Relaxed structures: BeGeSb2

Films of BeGeSb2 with (110) faces were cut to different thicknesses. Each has the bulk's composition, and bare surfaces. Indices refer to the conventional cell of the ordered crystal (I-42d). The in-plane lattice was held at the bulk's, and all atoms relaxed.

BeGeSb2 (I-42d), relaxed in r2SCAN+D3(BJ):
{"group": "I-42d", "cell": {"a": 5.835, "c": 11.721}, "sites": [["Be", "4a", 0, 0, 0], ["Ge", "4b", 0, 0, 0.5], ["Sb", "8d", 0.2196, 0.25, 0.125]]}

The (110) surface of BeGeSb2 (I-42d), 4.1 Å film, relaxed in r2SCAN:
8
Lattice="7.2092 0.0049 0 -2.437 6.7848 0 0 0 15.3302" pbc="T T F"
Sb 4.544 4.225 6.344
Sb 2.255 1.126 6.485
Ge -2.264 6.55 7.313
Be 2.597 3.374 7.479
Be -1.008 3.372 7.852
Ge 1.341 6.553 8.017
Sb 5.86 1.128 8.845
Sb 0.94 4.222 8.987

The (110) surface of BeGeSb2 (I-42d), 4.1 Å film, relaxed in PBEsol:
8
Lattice="7.1744 -0.0063 0 -2.4358 6.7483 0 0 0 15.3302" pbc="T T F"
Sb 4.488 4.183 6.336
Sb 2.256 1.134 6.487
Ge -2.243 6.507 7.325
Be 2.573 3.349 7.514
Be -1.014 3.352 7.816
Ge 1.344 6.503 8.006
Sb 5.843 1.131 8.843
Sb 0.901 4.186 8.994

The (110) surface of BeGeSb2 (I-42d), 4.1 Å film, relaxed in r2SCAN+D3(BJ):
8
Lattice="7.1663 0.0043 0 -2.423 6.7442 0 0 0 15.3302" pbc="T T F"
Sb 4.513 4.197 6.328
Sb 2.25 1.118 6.467
Ge -2.25 6.513 7.308
Be 2.575 3.355 7.477
Be -1.008 3.352 7.853
Ge 1.333 6.515 8.023
Sb 5.833 1.12 8.864
Sb 0.93 4.195 9.002

The (110) surface of BeGeSb2 (I-42d), 6.2 Å film, relaxed in r2SCAN:
12
Lattice="7.2092 0.0049 0 -2.437 6.7848 0 0 0 17.3917" pbc="T T F"
Ge 6.997 0.133 6.334
Sb 2.426 0.807 6.362
Be 2.617 3.074 7.112
Sb 4.639 4.352 7.149
Ge 3.475 0.094 8.696
Sb 6.046 0.908 8.708
Be -1.081 3.296 8.696
Sb 1.143 4.183 8.684
Sb 4.635 4.345 10.242
Be -2.057 6.677 10.279
Sb 2.448 0.839 11.03
Ge 2.194 3.551 11.057

The (110) surface of BeGeSb2 (I-42d), 6.2 Å film, relaxed in PBEsol:
12
Lattice="7.1744 -0.0063 0 -2.4358 6.7483 0 0 0 17.3917" pbc="T T F"
Ge 6.944 0.131 6.326
Sb 2.409 0.784 6.36
Be 2.611 3.023 7.149
Sb 4.605 4.328 7.169
Ge 3.448 0.095 8.696
Sb 6.02 0.889 8.712
Be -1.08 3.278 8.696
Sb 1.136 4.154 8.68
Sb 4.596 4.314 10.222
Be -2.026 6.639 10.243
Sb 2.448 0.839 11.032
Ge 2.162 3.541 11.066

The (110) surface of BeGeSb2 (I-42d), 6.2 Å film, relaxed in r2SCAN+D3(BJ):
12
Lattice="7.1663 0.0043 0 -2.423 6.7442 0 0 0 17.3917" pbc="T T F"
Ge 6.943 0.141 6.327
Sb 2.419 0.788 6.353
Be 2.598 3.049 7.1
Sb 4.612 4.328 7.145
Ge 3.45 0.096 8.696
Sb 6.013 0.896 8.71
Be -1.078 3.278 8.696
Sb 1.142 4.157 8.682
Sb 4.605 4.318 10.246
Be -2.041 6.642 10.291
Sb 2.449 0.832 11.039
Ge 2.168 3.538 11.065

The (110) surface of BeGeSb2 (I-42d), 8.2 Å film, relaxed in r2SCAN:
16
Lattice="7.2092 0.0049 0 -2.437 6.7848 0 0 0 19.4532" pbc="T T F"
Sb 2.462 0.903 6.376
Sb 4.768 4.145 6.373
Be 2.65 3.241 7.102
Ge -2.272 6.597 7.067
Be 5.855 3.559 8.577
Sb 1.007 4.183 8.57
Ge 3.503 0.048 8.665
Sb 5.938 1.094 8.837
Sb 4.72 4.486 10.617
Ge 2.285 3.44 10.788
Be 7.074 0.167 10.876
Sb 2.226 0.79 10.883
Ge -1.053 3.204 12.386
Be 1.431 6.634 12.351
Sb 5.987 0.753 13.08
Sb 1.243 4.295 13.077

The (110) surface of BeGeSb2 (I-42d), 8.2 Å film, relaxed in PBEsol:
16
Lattice="7.1744 -0.0063 0 -2.4358 6.7483 0 0 0 19.4532" pbc="T T F"
Sb 2.461 0.894 6.382
Sb 4.745 4.106 6.377
Ge -2.256 6.563 7.115
Be 2.656 3.202 7.151
Be 5.789 3.55 8.567
Sb 0.98 4.135 8.56
Ge 3.475 0.039 8.676
Sb 5.909 1.101 8.867
Sb 4.691 4.475 10.586
Ge 2.257 3.413 10.777
Be 7.007 0.176 10.886
Sb 2.198 0.761 10.894
Ge -1.039 3.189 12.338
Be 1.438 6.577 12.302
Sb 5.963 0.732 13.076
Sb 1.244 4.268 13.071

The (110) surface of BeGeSb2 (I-42d), 8.2 Å film, relaxed in r2SCAN+D3(BJ):
16
Lattice="7.1663 0.0043 0 -2.423 6.7442 0 0 0 19.4532" pbc="T T F"
Sb 2.454 0.893 6.372
Sb 4.743 4.115 6.363
Be 2.635 3.22 7.104
Ge -2.26 6.557 7.069
Be 5.812 3.543 8.573
Sb 0.999 4.155 8.572
Ge 3.48 0.05 8.666
Sb 5.905 1.091 8.846
Sb 4.693 4.463 10.608
Ge 2.268 3.422 10.787
Be 7.023 0.171 10.88
Sb 2.211 0.783 10.881
Be 1.423 6.592 12.349
Ge -1.049 3.185 12.384
Sb 5.955 0.743 13.09
Sb 1.243 4.265 13.081

The (110) surface of BeGeSb2 (I-42d), 10.3 Å film, relaxed in r2SCAN:
20
Lattice="7.2092 0.0049 0 -2.437 6.7848 0 0 0 21.5146" pbc="T T F"
Sb 4.794 4.102 6.341
Sb 2.485 0.891 6.412
Be 2.666 3.243 7.101
Ge -2.239 6.539 7.053
Be 5.867 3.53 8.569
Sb 1.013 4.194 8.552
Ge 3.517 0.054 8.712
Sb 5.967 1.071 8.789
Sb 4.768 4.403 10.589
Be 7.123 0.066 10.757
Ge 2.295 3.459 10.757
Sb 2.244 0.812 10.926
Sb 5.786 0.813 12.725
Ge 5.913 3.462 12.803
Be 3.438 0.074 12.945
Sb 1.169 4.417 12.962
Be 2.624 3.183 14.414
Ge -2.139 6.682 14.462
Sb 4.775 4.15 15.103
Sb 2.537 0.89 15.173

The (110) surface of BeGeSb2 (I-42d), 10.3 Å film, relaxed in PBEsol:
20
Lattice="7.1744 -0.0063 0 -2.4358 6.7483 0 0 0 21.5146" pbc="T T F"
Sb 2.489 0.895 6.428
Sb 4.778 4.054 6.354
Ge -2.21 6.497 7.111
Be 2.674 3.215 7.162
Sb 0.985 4.161 8.549
Be 5.81 3.515 8.562
Ge 3.493 0.06 8.732
Sb 5.947 1.076 8.819
Sb 4.74 4.381 10.57
Be 7.075 0.064 10.757
Ge 2.263 3.445 10.757
Sb 2.222 0.799 10.944
Sb 5.741 0.783 12.695
Ge 5.865 3.435 12.783
Be 3.399 0.085 12.953
Sb 1.157 4.406 12.966
Be 2.619 3.138 14.352
Ge -2.123 6.621 14.403
Sb 4.739 4.097 15.087
Sb 2.542 0.874 15.161

The (110) surface of BeGeSb2 (I-42d), 10.3 Å film, relaxed in r2SCAN+D3(BJ):
20
Lattice="7.1663 0.0043 0 -2.423 6.7442 0 0 0 21.5146" pbc="T T F"
Sb 4.77 4.069 6.339
Sb 2.479 0.88 6.417
Be 2.65 3.222 7.107
Ge -2.229 6.5 7.057
Be 5.826 3.512 8.57
Sb 1.004 4.167 8.558
Ge 3.495 0.056 8.722
Sb 5.934 1.068 8.8
Sb 4.739 4.379 10.584
Be 7.077 0.067 10.757
Ge 2.277 3.441 10.757
Sb 2.228 0.807 10.93
Sb 5.748 0.803 12.715
Ge 5.874 3.441 12.792
Be 3.412 0.078 12.944
Sb 1.163 4.392 12.957
Be 2.609 3.164 14.408
Ge -2.127 6.644 14.457
Sb 4.755 4.118 15.097
Sb 2.531 0.882 15.176
